Relaxed structures: HfTi3C2N2

In HfTi3C2N2, every Ti atom was replaced by Zr or W. Each began in the structure of HfTi3C2N2, and the atoms and the lattice relaxed within its symmetry.

HfZr3C2N2 (Pmm2), held on the lattice of HfTi3C2N2, relaxed in PBEsol (VASP):
{"group": "Pmm2", "cell": {"a": 3.074, "b": 4.318, "c": 6.158}, "sites": [["C", "1b", 0, 0.5, 0.0058], ["C", "1c", 0.5, 0, 0.7475], ["Hf", "1d", 0.5, 0.5, 0.2489], ["N", "1b", 0, 0.5, 0.4939], ["N", "1c", 0.5, 0, 0.2525], ["Zr", "1a", 0, 0, 0.5011], ["Zr", "1a", 0, 0, 0.9999], ["Zr", "1d", 0.5, 0.5, 0.7503]]}
